Crystal record: Ba2SmMnS5 (Cmc21)

The starting structure is that of Ba2ErInSe5 (Cmc21), with Er replaced by Sm, In replaced by Mn, and Se replaced by S.

Method
VASP relaxed the atoms and the lattice in PBE, with PBE PAW potentials (S, Mn_pv, Ba_sv_GW, Sm_3), a 520 eV cutoff, Gaussian smearing of 0.05 eV and 5×5×2 k-points along the computed cell's own vectors. The spins are collinear and spin–orbit coupling is left out, so no moment has an orbital part. An atom's moment is the part within a sphere round it, so the atoms' moments needn't add up to the cell's. In a test, such moments on V to Ni lay typically 0.2 to 0.4 μB from measured ordered moments. In a test, a search of spin orders like the one below ended with antiparallel spins for three in four known antiferromagnets, and with parallel ones for seven in eight ferromagnets.

Computing times, on virtual CPUs of a shared Intel Xeon server
Method | k-points | Work | Runs | Total CPU time
PBE (VASP) | 5×5×2 | 1 cell of 18 atoms, relaxed | 5 | 4 h
A total includes any relaxation, mostly from another method's geometry, and further runs for band edges, spin states, other properties or references, whose cells and meshes can differ.

The 4f electrons of Sm are frozen in the core, as in Sm³⁺, so no computed moment includes theirs. By Hund's rules the free ion has 0.71 μB, from spin and orbit together, and a crystal's field can lower that. The PBE formation energy is against the pure elements, each relaxed by the same method. It includes the fitted corrections of Wang et al. (2021) that the Materials Project uses: −0.503 eV for each S. In a test on known compounds, such values lay typically 0.05 eV per atom from measured enthalpies, and over 0.18 in one case of ten. It doesn't show whether the crystal is stable against other compounds.

Structure
The crystal is orthorhombic (Cmc21). Its 18-atom cell in fractional coordinates:
a, b, c = 4.16, 9.282, 12.988 Å; α, β, γ = 90°, 90°, 77.05°
S 0.6534 0.6931 0.4869
S 0.3466 0.3069 0.9869
S 0.6964 0.6073 0.8305
S 0.3036 0.3927 0.3305
S 0.6828 0.6344 0.1239
S 0.3172 0.3656 0.6239
S 0.4997 0.0006 0.2312
S 0.5003 0.9994 0.7312
S 0.9632 0.0737 0.5069
S 0.0368 0.9263 0.0069
Mn 0.557 0.8859 0.0804
Mn 0.443 0.1141 0.5804
Ba 0.8743 0.2514 0.1639
Ba 0.1257 0.7486 0.6639
Ba 0.8763 0.2474 0.8108
Ba 0.1237 0.7526 0.3108
Sm 0.8013 0.3974 0.4716
Sm 0.1987 0.6026 0.9716

Spin moments in μB, without the 4f electrons of Sm, in the same order of atoms:
PBE: 0.01 0.01 0.01 0.01 0.04 0.04 0.02 0.02 −0.04 −0.04 3.49 3.49 0.01 0.01 0.00 0.00 0.02 0.02

Results
Property | Method and value
Net spin moment of the 18-atom cell, without the 4f electrons of Sm | PBE gives 8.00 μB
Formation energy | PBE gives −1.952 eV/atom
Volume | PBE gives 27.15 Å³ per atom

In PBE the state given has parallel spins, and no gap or one of under 0.1 eV. Its spins started with sizes of 5 μB on Mn. The crystal was first relaxed from a start with parallel spins, and one other pattern of signs was then tried at that geometry. The first state is the one given. The other had antiparallel spins that cancel, and lay 1 meV per atom of Mn above it. So small a difference leaves the true order open. The relaxation kept the symmetry of the atoms and their starting spins. Any distortions of under 0.02 Å were then averaged out.